Computed properties of GdPd2Si (Pnma)

The starting structure is a calculated one from the Open Quantum Materials Database.

How was it computed?
The DFT code relaxed the cell in PBEsol, with the DFT code's soft PAW datasets, plane waves to 420 eV, Gaussian smearing of 0.1 eV. That geometry also served for the hybrid HSE06. A copy was also relaxed with the machine-learned potential SevenNet-0.

Computing times, on virtual CPUs of a shared Intel Xeon server
Method | k-points | One run
PBEsol | 4×4×6 | 3 min on 2 CPUs
r2SCAN | 4×4×6 | 95 s on 4 CPUs
HSE06 | 4×4×6 | 2.5 min on 16 CPUs
HISS | 4×4×6 | 2.6 min on 16 CPUs
SevenNet-0 | n/a | under 1 s on 1 CPU
One run is the wall time to compute the 16-atom cell from scratch, at fixed geometry with those k-points, plus any analysis of its bands, orbitals and charges, which differs between methods.

PBEsol: Without U the 4f levels lie too near the Fermi level. HSE06: An open 4f shell can settle in one of several states, which need not be the lowest. HSE06 tends to make a metal's bands too wide and its moments too large, so a GGA is often nearer to measurement. The density of states is a broadened average over interpolated bands, and can be 20% or more from the value at the Fermi level itself. Bulk GdPd2Si was computed with parallel spins. At its relaxed geometry under PBEsol, the lower of two antiparallel starts ends within 15 meV per magnetic atom, so the true order is left open.

Where are the atoms?
data_GdPd2Si
_symmetry_space_group_name_H-M 'Pnma'
_symmetry_Int_Tables_number 62
_cell_length_a 7.321
_cell_length_b 6.891
_cell_length_c 5.502
_cell_angle_alpha 90
_cell_angle_beta 90
_cell_angle_gamma 90
loop_
_atom_site_label
_atom_site_fract_x
_atom_site_fract_y
_atom_site_fract_z
Si1 0.1224 0.25 0.6434
Pd1 0.176 0.5523 0.4068
Gd1 0.4714 0.25 0.3591

What is known of its stability?
At 0 K, PBEsol finds no imaginary vibration at the zone centre.

What does the calculation predict?
Formation energy (eV/atom): PBEsol gives −1.003, SevenNet-0 gives −0.964
Spin moment per atom (μB): PBEsol gives 1.78, HSE06 gives 1.79
Volume per atom (Å³): PBEsol gives 17.35, SevenNet-0 gives 18.18
Bulk modulus (GPa): PBEsol gives 137, SevenNet-0 gives 118
Density of states within 0.4 eV of E_F (states/eV per atom): PBEsol gives 0.50, HSE06 gives 0.31

It has no band gap in PBEsol. It has none in HSE06 or HISS either.